U3Fe2PtGa3 (P-6)

This crystal was derived from UNiGa (P-62m) by replacing Ni by Pt, then replacing 66.7% of the Pt by Fe in an ordered pattern.

Method
Structure relaxed by PBEsol in our DFT code. Also run on that structure: PBEsol+SOC (VASP). Relaxed separately: the machine-learned potential PET-OMat-S.

Computing times, on virtual CPUs of a shared AMD EPYC server
Method | k-points | One run
PBEsol (our DFT code) | 5×5×7 | 3 min on 1 CPU
PBEsol+SOC (VASP) | 5×5×7 | not given
r2SCAN (VASP) | 5×5×7 | not given
PET-OMat-S | n/a | under 1 s on 1 CPU
One run is the wall time to compute the 9-atom cell from scratch, at fixed geometry with those k-points, plus any analysis of its bands, orbitals and charges, which differs between methods.

In compounds of U, Np and Pu the orbital moment opposes the spin and is usually the larger, so a spin moment doesn't compare with a measured moment. Several 5f metals to which DFT gives moments, such as δ-Pu and UAl2, really have no magnetic order. Spin-orbit coupling is strong in a 5f shell, and a method leaves it out unless its name or settings say otherwise. PBEsol: Without a Hubbard U, the 5f levels lie too near the Fermi level, and PBEsol's volumes for magnetic 5f compounds are typically 4 to 5% below the measured ones. PBEsol+SOC: Without a Hubbard U, the 5f levels lie too near the Fermi level. Bulk U3Fe2PtGa3 was computed with parallel spins. At its relaxed geometry under PBEsol, one antiparallel start ends within 15 meV per magnetic atom, so the true order is left open.

Structure
Hexagonal, P-6 (No. 174), with a = 6.560 Å, c = 4.007 Å
Pt 1c (1/3, 2/3, 0)
Fe 1e (2/3, 1/3, 0), 1b (0, 0, 1/2)
Ga 3j (0.2351, 0.0025, 0)
U 3k (0.5971, 0.0288, 1/2)

Properties
Property | Method and value
Formation energy (eV/atom) | PET-OMat-S gives −0.359
Spin moment per atom (μB) | PBEsol+SOC gives 0.24
Volume per atom (Å³) | PET-OMat-S gives 17.43
Bulk modulus (GPa) | PET-OMat-S gives 121

The hybrid HSE06 in our DFT code has no result, as its electronic state failed the program's own checks. The hybrid HISS in our DFT code has no result, as its electronic state failed the program's own checks.

Stability
At 0 K, PET-OMat-S finds no imaginary vibration in a supercell of 72 atoms.